Relaxed structures: Cs2CuF6

The amount of Rb in Cs2CuF6 was varied, by putting it in place of one Cs atom in cells of 36 and 18 atoms. In each cell the atoms and the lattice relaxed.

Cs2CuF6 (Fm-3m), spin-polarized, relaxed in PBEsol (VASP):
{"group": "Fm-3m", "cell": {"a": 8.85}, "sites": [["Cs", "8c", 0.25, 0.25, 0.25], ["Cu", "4a", 0, 0, 0], ["F", "24e", 0, 0, 0.2079]]}

Rb substituting for Cs in Cs2CuF6 (Fm-3m), 12.5% Rb, spin-polarized, relaxed in PBEsol (VASP):
{"group": "P-43m", "cell": {"a": 8.801}, "sites": [["Cs", "1a", 0, 0, 0], ["Cs", "3c", 0, 0.5, 0.5], ["Cs", "3d", 0, 0, 0.5], ["Cu", "4e", 0.2532, 0.2532, 0.7468], ["F", "12i", 0.0441, 0.2525, 0.7475], ["F", "12i", 0.2541, 0.2541, 0.5379], ["Rb", "1b", 0.5, 0.5, 0.5]]}

Rb substituting for Cs in Cs2CuF6 (Fm-3m), 25% Rb, spin-polarized, relaxed in PBEsol (VASP):
{"group": "P-4m2", "cell": {"a": 6.199, "c": 8.733}, "sites": [["Cs", "1a", 0, 0, 0], ["Cs", "1c", 0.5, 0.5, 0.5], ["Cs", "1d", 0, 0, 0.5], ["Cu", "2g", 0, 0.5, 0.2437], ["F", "2g", 0, 0.5, 0.0338], ["F", "2g", 0, 0.5, 0.4541], ["F", "8l", 0.2118, 0.2917, 0.2435], ["Rb", "1b", 0.5, 0.5, 0]]}
